Triclinic Na4AuI2Cl from first principles

This crystal was built from Rb4AuI2Cl (P2/m) by rearranging the I and Au atoms into a pattern of space group P-1, then replacing Rb by Na.

The geometry is from r2SCAN (VASP, 450 eV cutoff) under symmetry constraints. Values from PBEsol (GPAW) and the machine-learned potential PET-MAD-S 1.6 follow a separate relaxation.

Computing times, on virtual CPUs of a shared Intel Xeon server
Method | k-points | One run
r2SCAN (VASP) | 4×4×4 | not given
PBEsol (GPAW) | 4×4×4 | 4 min on 8 CPUs
HSE06 (VASP) | 2×2×2 | not given
PET-MAD-S 1.6 | n/a | under 1 s on 1 CPU
One run is the wall time to compute the 16-atom cell from scratch, at fixed geometry with those k-points, plus any analysis of its bands, orbitals and charges, which differs between methods.

Spin-orbit coupling is left out of the properties listed below, though the crystal holds I. The formation energy's elemental references include the I2 molecule.

Triclinic, P-1 (No. 2), with a = 8.640 Å, b = 8.657 Å, c = 8.698 Å, α = 90.1°, β = 119.6°, γ = 119.9°
Cl 1b (0, 0, 1/2), 1h (1/2, 1/2, 1/2)
Na 2i (0.479, 1/4, 0.736), 2i (0.009, 0.244, 0.265), 2i (0.010, 0.242, 0.742), 2i (0.501, 0.265, 0.255)
I 1c (0, 1/2, 0), 1f (1/2, 0, 1/2), 1g (0, 1/2, 1/2), 1a (0, 0, 0)
Au 1d (1/2, 0, 0), 1e (1/2, 1/2, 0)

Property | r2SCAN | PBEsol | PET-MAD-S 1.6
Band gap (eV) | 2.64 | 2.18 | n/a
Formation energy (eV/atom) | −1.320 | −1.134 | −1.318
Volume per atom (Å³) | 28.91 | 28.58 | 28.75
Bulk modulus (GPa) | n/a | n/a | 20
Harmonic-mean electron mass (m_e) | 0.370 | 0.344 | n/a
Harmonic-mean hole mass (m_e) | 1.05 | 0.93 | n/a

In r2SCAN the gap is nearly direct; the valence edge is mainly Au s; the conduction edge is mainly Au p and Na s.

At 0 K, PET-MAD-S 1.6 finds no imaginary vibration at the zone centre.